Relaxed structures: Zr2TiMnS6

One point defect at a time was put into Zr2TiMnS6: S vacancy (site 2 of 2); Zr vacancy (site 1 of 2); Mn-on-Zr antisite (site 1 of 2). The perfect cell has 30 atoms. Its lattice was held, and the atoms relaxed.

A neutral S vacancy (site 2 of 2) in Zr2TiMnS6 (R3), 30-atom cell, spin-polarized, relaxed in PBEsol:
29
Lattice="3.0742 5.3246 0 3.0742 -5.3246 0 0 0 -17.3708" pbc="T T T"
S 2.141 -3.542 -16.004
S 5.068 -1.689 -16.013
S 2.011 -0.067 -16.025
Zr 3.072 1.782 -14.66
Ti 3.067 -1.755 -14.576
S 4.132 -3.404 -13.1
S 1.087 -1.843 -13.117
S 3.965 -0.015 -13.088
Zr 3.089 -5.291 -11.848
Mn 3.039 1.783 -11.673
S 5.031 1.796 -10.268
S 2.196 3.586 -10.18
S 1.935 0.072 -10.128
Zr 3.207 -1.765 -8.928
Ti 5.961 0.191 -8.885
S 3.875 -3.57 -7.309
S 4.2 -0.127 -7.284
Zr 2.88 1.479 -5.887
Mn 3.29 -1.795 -5.769
S 5.037 1.84 -4.541
S 2.18 3.452 -4.526
S 2.22 -0.189 -4.304
Zr 6.12 0.045 -3.087
Ti 3.12 1.772 -2.947
S 1.111 1.709 -1.568
S 3.991 3.558 -1.55
S 4.151 0.097 -1.539
Zr 3.064 -1.782 -0.203
Mn 3.07 -5.318 -0.055

A neutral Zr vacancy (site 1 of 2) in Zr2TiMnS6 (R3), 30-atom cell, spin-polarized, relaxed in PBEsol:
29
Lattice="3.0742 5.3246 0 3.0742 -5.3246 0 0 0 -17.3708" pbc="T T T"
S 2.158 -3.519 -16.044
S 5.042 -1.696 -16.044
S 2.022 -0.11 -16.044
Zr 3.074 1.775 -14.737
Ti 3.074 -1.775 -14.607
S 4.147 -3.438 -13.143
S 1.097 -1.872 -13.143
S 3.978 -0.014 -13.143
Zr 0 0 -11.835
Mn 3.074 1.775 -11.61
S 1.98 0.063 -10.231
S 5.104 1.683 -10.231
S 2.138 3.579 -10.231
Zr 3.074 -1.775 -8.844
Ti 0 0 -8.708
S 3.976 -3.556 -7.326
S 1.081 -1.666 -7.326
S 4.165 -0.103 -7.326
Zr 3.074 1.775 -5.867
Mn 3.074 -1.775 -5.551
S 2.171 0.037 -4.372
S 5.031 1.861 -4.372
S 2.021 3.426 -4.372
Ti 3.074 1.775 -2.848
S 4.184 0.087 -1.571
S 1.057 1.657 -1.571
S 3.981 3.58 -1.571
Zr 3.074 -1.775 -0.439
Mn 0 0 -0.199

A neutral Mn-on-Zr antisite (site 1 of 2) in Zr2TiMnS6 (R3), 30-atom cell, spin-polarized, relaxed in PBEsol:
30
Lattice="3.0742 5.3246 0 3.0742 -5.3246 0 0 0 -17.3708" pbc="T T T"
S 2.142 -3.517 -16.048
S 5.049 -1.712 -16.048
S 2.032 -0.096 -16.048
Zr 3.074 1.775 -14.696
Ti 3.074 -1.775 -14.587
S 4.14 -3.443 -13.134
S 1.096 -1.864 -13.134
S 3.986 -0.017 -13.134
Zr 0 0 -11.81
Mn 3.074 1.775 -11.607
S 1.984 0.065 -10.214
S 5.1 1.686 -10.214
S 2.139 3.574 -10.214
Zr 3.074 -1.775 -8.832
Ti 0 0 -8.722
S 3.988 -3.563 -7.303
S 1.068 -1.672 -7.303
S 4.166 -0.089 -7.303
Zr 3.074 1.775 -5.915
Mn 3.074 -1.775 -5.706
S 2.101 0.03 -4.375
S 5.071 1.805 -4.375
S 2.05 3.49 -4.375
Mn 0 0 -3.135
Ti 3.074 1.775 -2.921
S 4.205 0.074 -1.605
S 1.036 1.646 -1.605
S 3.981 3.605 -1.605
Zr 3.074 -1.775 -0.356
Mn 0 0 -0.067
